Relaxed structures: HfZr2TiO8

The amount of V in HfZr2TiO8 was varied, by putting it in place of one Zr atom in cells of 36 and 24 atoms. In each cell the atoms and the lattice relaxed.

V substituting for Zr in HfZr2TiO8 (C222), 16.7% V, spin-polarized, relaxed in PBEsol:
36
Lattice="5.5171 -5.5123 -0.0171 5.5484 2.7713 -5.1447 5.539 2.7942 5.147" pbc="T T T"
Hf 8.33 0.006 -5.085
Ti 5.567 2.764 -5.129
O 5.559 2.743 -3.13
O 8.352 0.034 -2.997
V 9.645 1.485 -2.668
Zr 6.908 -1.351 -2.574
Zr 12.341 -1.267 -2.611
Zr 4.169 1.356 -2.583
O 8.405 2.709 -2.192
O 8.282 -2.776 -2.073
O 10.971 0.13 -2.131
O 5.492 -0.042 -1.979
O 12.403 -1.314 -0.541
O 9.736 1.381 -0.481
O 6.856 -1.346 -0.405
O 4.207 1.331 -0.406
Ti 11.018 0.094 -0.063
Hf 8.32 -2.75 0
Hf 8.324 2.779 -0.048
Ti 5.564 0.014 0.051
O 6.86 -4.158 0.401
O 9.741 -1.307 0.393
O 6.867 1.346 0.431
O 12.434 1.401 0.419
O 9.734 4.201 0.406
O 4.178 -1.315 0.596
O 11.07 0.059 1.951
O 8.293 2.775 2.02
O 8.301 -2.725 2.073
O 5.525 -0.045 2.074
Zr 9.727 -1.323 2.56
Zr 6.878 1.374 2.591
O 8.352 0.071 3.115
O 5.551 2.791 3.154
O 9.755 -1.362 4.731
O 6.896 1.453 4.744

V substituting for Zr in HfZr2TiO8 (C222), 25% V, spin-polarized, relaxed in PBEsol:
24
Lattice="-0.0395 5.5021 -0.0242 0.0193 -2.7736 5.1614 11.0257 -0.0791 -0.0008" pbc="T T T"
Ti 5.513 -0.023 0.017
Hf 2.695 2.706 0.006
Hf 8.273 2.749 -0.012
O 6.87 1.325 0.445
O 4.139 4.117 0.415
O 9.636 4.179 0.423
O 1.218 1.303 0.481
O 5.5 0.009 2.017
O 2.714 2.693 2.085
O 8.36 2.773 2.102
O 10.926 -0.246 2.19
Zr 4.182 -1.412 2.597
Zr 1.278 1.325 2.585
Zr 6.941 1.36 2.577
V 9.69 -1.399 2.702
O 8.29 -0.103 3.042
O 2.706 -0.069 3.094
O 10.881 2.615 3.101
O 5.534 2.741 3.152
O 9.703 -1.449 4.586
O 1.293 1.387 4.721
O 6.846 1.356 4.723
O 4.159 -1.473 4.758
Ti 10.938 2.597 5.043

V substituting for Zr in HfZr2TiO8 (C222), 25% V, spin-polarized, relaxed in r2SCAN+rVV10:
24
Lattice="-0.041 5.5125 -0.0306 0.0216 -2.7849 5.1612 11.0445 -0.0822 0.0026" pbc="T T T"
Ti 5.52 -0.022 0.02
Hf 2.695 2.712 0.005
Hf 8.285 2.755 -0.012
O 6.879 1.326 0.44
O 4.141 4.124 0.406
O 9.641 4.193 0.401
O 1.218 1.305 0.474
O 5.508 0.009 2.021
O 2.724 2.688 2.085
O 8.38 2.776 2.102
O 10.952 -0.263 2.192
Zr 4.193 -1.42 2.6
Zr 1.285 1.319 2.581
Zr 6.955 1.357 2.577
V 9.712 -1.407 2.706
O 8.306 -0.106 3.042
O 2.714 -0.076 3.094
O 10.907 2.61 3.095
O 5.552 2.747 3.147
O 9.721 -1.454 4.597
O 6.852 1.349 4.728
O 1.292 1.38 4.724
O 4.164 -1.484 4.766
Ti 10.952 2.595 5.034
